Computed properties of Au3AsSe4 (I-42m)

This crystal was modelled from Cu3AsSe4 (I-42m) by replacing Cu by Au.

How was it computed?
We optimised the atoms and lattice with plane-wave PBE in VASP, keeping the symmetry. For comparison we relaxed it with the machine-learned potential PET-OMat-S.

Computing times, on virtual CPUs of a shared server
Method | k-points | One run
PBE (VASP) | 8×8×8 | not given
r2SCAN (GPAW) | 8×8×8 | 4.3 min on 8 CPUs
PET-OMat-S | n/a | under 1 s on 1 CPU
One run is the wall time to compute the 8-atom cell from scratch, at fixed geometry with those k-points, plus any analysis of its bands, orbitals and charges, which differs between methods.

A machine-learned potential finds that this structure, once disturbed, distorts and gains at least 33 meV per atom. The density of states is a broadened average over interpolated bands, and can be 20% or more from the value at the Fermi level itself.

Where are the atoms?
The crystal is tetragonal (I-42m). Its primitive cell in JSON:
{"lattice_angstrom": [[-2.9864, 5.9368, 2.9864], [2.9864, 5.9368, -2.9864], [-2.9864, -5.9368, -2.9864]], "species": ["Au", "Au", "Au", "As", "Se", "Se", "Se", "Se"], "fractional": [[0.75, 0.25, 0.5], [0.25, 0.75, 0.5], [0.5, 0.5, 0.0], [0.0, 0.0, 0.0], [0.3686, 0.3686, 0.4903], [0.1217, 0.6314, 0.0], [0.8783, 0.8783, 0.5097], [0.6314, 0.1217, 0.0]]}

What does the calculation predict?
Method | Formation energy (eV/atom) | Volume per atom (Å³) | Density of states at E_F (states/eV per atom) | Highest phonon at Γ (cm⁻¹)
PBE | 0.046 | 26.47 | 0.51 | n/a
PET-OMat-S | 0.035 | 26.49 | n/a | 173

It has no band gap in PBE, and the states at the Fermi level are mainly Se p and Au d. Local-orbital vdW-DF-C09 in the program SIESTA disagrees on the formation energy, giving 0.254 eV/atom.

What is known of its stability?
At 0 K, local-orbital vdW-DF-C09 in the program SIESTA finds a vibration that is very soft or unstable. In PBE it is unstable against its elements.